Relaxed structures: Ge7Si

One point defect at a time was put into Ge7Si: Ge vacancy (site 4 of 5); Si-on-Ge antisite (site 5 of 5). The perfect cell has 32 atoms. Its lattice was held, and the atoms relaxed.

A neutral Ge vacancy (site 4 of 5) in Ge7Si (C2/m), 32-atom cell, relaxed in PBEsol (GPAW):
31
Lattice="0 7.9953 0 -5.6402 3.9976 8.0041 5.6404 -3.9976 8.0043" pbc="T T T"
Ge 0.587 1.96 2.924
Ge 0.587 6.035 2.924
Ge 2.024 3.998 2.96
Ge 3.508 0 5.005
Ge -2.128 3.998 5.005
Ge 3.515 3.998 5.011
Ge -0.667 2.01 5.057
Ge -0.667 5.985 5.057
Ge -2.14 7.995 5.062
Ge 0.836 2.114 7.048
Ge -3.539 3.998 7.04
Ge 0.836 5.882 7.048
Ge 2.116 0 7.058
Si -3.611 7.995 7.052
Si 2.434 3.998 7.226
Ge 4.607 -2.2 8.989
Si 3.53 0 9.008
Ge -0.692 2.047 9
Ge 4.607 2.2 8.989
Si -2.127 3.998 9.006
Ge -0.692 5.949 9
Ge -2.108 7.995 8.971
Ge 2.477 3.998 10.739
Ge 2.114 0 10.96
Ge 0.81 2.092 10.967
Ge -3.544 3.998 10.973
Ge 0.81 5.903 10.967
Ge -0.662 2.017 12.975
Ge -0.662 5.978 12.975
Ge 0.629 1.994 15.084
Ge 0.629 6.002 15.084

A neutral Si-on-Ge antisite (site 5 of 5) in Ge7Si (C2/m), 32-atom cell, relaxed in PBEsol (GPAW):
32
Lattice="0 7.9953 0 -5.6402 3.9976 8.0041 5.6404 -3.9976 8.0043" pbc="T T T"
Ge 0.698 1.996 2.993
Ge 0.711 6.002 2.99
Ge 3.524 -0.002 5.009
Ge -0.698 1.995 5.012
Ge -2.117 3.996 4.995
Ge 3.505 3.999 5.042
Ge -0.698 6 5.009
Ge -2.136 7.997 5.029
Ge 2.123 -0.007 7.039
Ge 0.728 2.025 7.014
Ge -3.497 4.005 7.038
Si 2.105 4.003 7.01
Ge -4.911 6.025 7.012
Ge 0.699 5.968 7.042
Si -3.517 7.991 7.009
Ge -4.9 9.969 7.016
Ge 4.913 -1.972 8.996
Si 3.525 -0.001 9.003
Ge -0.727 2.026 8.996
Ge 4.914 1.972 8.996
Si -2.089 4.026 9.003
Ge 3.506 3.998 8.974
Si -0.73 5.969 8.995
Ge -2.109 7.968 8.974
Ge 2.122 -0.007 10.968
Ge 0.698 1.994 10.996
Ge -3.498 4.005 10.969
Ge 2.104 4.003 11.001
Ge 0.668 5.999 10.968
Ge -3.517 7.99 11.002
Ge -0.698 1.995 13.016
Ge -0.698 6.001 13.018
